Trigonal In3Ga3P4As2 from first principles

The starting structure is that of InP (P6_3mc), with 1/3 of the P replaced by As and 1/2 of the In replaced by Ga in one ordered arrangement.

How was it computed?
Structure relaxed by r2SCAN in our DFT code. Also run on that structure: the hybrid HSE06 (VASP).

Computing times, on virtual CPUs of a shared AMD EPYC server
Method | k-points | One run
r2SCAN (our DFT code) | 8×8×2 | 64 s on 1 CPU
r2SCAN-L (VASP) | 8×8×2 | not given
SCAN (VASP) | 8×8×2 | not given
r2SCAN0 (VASP) | 4×4×1 | not given
HSE06 (VASP) | 4×4×1 | not given
One run is the wall time to compute the 12-atom cell from scratch, at fixed geometry with those k-points, plus any analysis of its bands, orbitals and charges, which differs between methods. Semilocal runs correct the energies, forces and stresses of HSE06 (VASP) for a coarse k-mesh, and a single run's time leaves them out.

The formation energy's elemental references include orthorhombic P. For the thermal conductivity, force constants were fitted to randomly displaced supercells, with k-meshes of their own, for the phonons' Boltzmann equation with three-phonon, four-phonon and isotope scattering. The crystal is perfect, ordered and at its 0 K volume, and conduction and scattering by electrons are left out. With r2SCAN or PBEsol, half of about 90 measured crystals came within a fifth and nine in ten within a factor of 2, not counting the softest and most anharmonic, for which no value is given. A random alloy can conduct several times less than an ordered one, and tens of times less if its masses differ widely. A learned potential lacks long-range dipole forces, and is typically 10 to 25% from DFT. The HSE06 k-mesh is coarse, which can put its gap about 0.1 eV off.

Where are the atoms?
data_In3Ga3P4As2
_symmetry_space_group_name_H-M 'P3m1'
_symmetry_Int_Tables_number 156
_cell_length_a 4.05
_cell_length_b 4.05
_cell_length_c 20.124
_cell_angle_alpha 90
_cell_angle_beta 90
_cell_angle_gamma 120
loop_
_atom_site_label
_atom_site_fract_x
_atom_site_fract_y
_atom_site_fract_z
P1 0.3333 0.6667 0.6337
P2 0 0 0.4601
P3 0.3333 0.6667 0.9426
P4 0 0 0.7885
Ga1 0 0 0.3426
Ga2 0.3333 0.6667 0.8249
Ga3 0 0 0.6702
As1 0.3333 0.6667 0.3021
As2 0 0 0.119
In1 0.3333 0.6667 0.1712
In2 0 0 0.9887
In3 0.3333 0.6667 0.5064

What does the calculation predict?
Property | Method and value
Band gap (eV) | r2SCAN gives 0.54, HSE06 gives 0.96
Formation energy (eV/atom) | r2SCAN gives −0.392
Volume per atom (Å³) | r2SCAN gives 23.82
Mean lattice thermal conductivity at 300 K (W/(m K)) | r2SCAN gives 19.3

In r2SCAN the gap is direct; the valence edge is mainly As p; the conduction edge is mainly Ga s, P s and Ga p. r2SCAN0 typically makes a semiconductor's gap 0.7 eV too wide. The hybrid r2SCAN0 in the program VASP disagrees on the band gap, giving 1.87 eV. LDA in the program VASP disagrees on the band gap, giving 0.05 eV.

What is known of its stability?
At 0 K, r2SCAN finds no imaginary vibration at the zone centre.